Tetragonal NaCa2SbO from first principles

The starting structure is a calculated one from the Alexandria database (agm001628738).

The geometry is from HSE06 (VASP, 520 eV cutoff) under symmetry constraints. Values from r2SCAN (VASP) follow a separate relaxation.

Computing times, on virtual CPUs of a shared Intel Xeon server
Method | k-points | One run
HSE06 (VASP) | 5×5×5 | 6.6 min on 16 CPUs
r2SCAN (VASP) | 6×6×6 | 1.8 min on 1 CPU
r2SCAN+D3(BJ) (VASP) | 6×6×6 | 2.3 min on 1 CPU
mBEEF (VASP) | 6×6×6 | 2.2 min on 1 CPU
DD-RSH-CAM (VASP) | 3×3×3 | 3.3 min on 1 CPU
One run is the wall time to compute the 5-atom cell from scratch, at fixed geometry with those k-points, plus any analysis of its bands, orbitals and charges, which differs between methods. One run of DD-RSH-CAM (VASP) leaves out the run for its permittivity. Semilocal runs correct the energies, forces and stresses of HSE06 (VASP) for a coarse k-mesh, and a single run's time leaves them out.

Spin-orbit coupling is left out of the gap, though the crystal holds Sb. A mobility here is the drift mobility that phonons alone allow, with no impurities, defects or alloy disorder; a Hall mobility can be 0.6 to 2 times that. It is from the Boltzmann equation at its own method's geometry, with bands fitted to a separate HSE06 run and spin–orbit coupling added. The phonons and couplings are PBEsol's, as the program for them takes no meta-GGA. The phonons are adjusted to match the speeds of sound and zone-centre vibrations of that method, and PBEsol's permittivity is lowered by a rule tuned to measured ones. In tests with r2SCAN the mobility was 0.7 to 1.2 times the highest measured one for the purest crystals (Si, Ge, GaAs and InP). Across 33 crystals this ratio was typically 1.3, as it was with PBEsol, and between 0.8 and 5 in four cases out of five. A change of under about 10% can be numerical.

The crystal is tetragonal (P4/mmm). Its primitive cell in extended XYZ format, in Å:
5
Lattice="4.7815 0 0 0 4.7815 0 0 0 4.6613" pbc="T T T"
O 0 0 2.331
Na 0 0 0
Ca 0 2.391 2.331
Ca 2.391 0 2.331
Sb 2.391 2.391 0

At 0 K, PBEsol in the program Quantum ESPRESSO finds no imaginary vibration at the zone centre.

Method | Band gap (eV) | Formation energy (eV/atom) | Volume per atom (Å³) | Electron mobility at 300 K (mean over directions), in cm²/(V s)
HSE06 | 1.36 | −1.717 | 21.31 | n/a
r2SCAN | 1.02 | −1.856 | 21.27 | 195

In HSE06 the gap is direct; the valence edge is mainly Sb p; the conduction edge is mainly Ca d. Local-orbital LDA in the program SIESTA disagrees on the band gap, giving 0.47 eV. PBEsol in the program Quantum ESPRESSO disagrees on the band gap, giving 0.60 eV.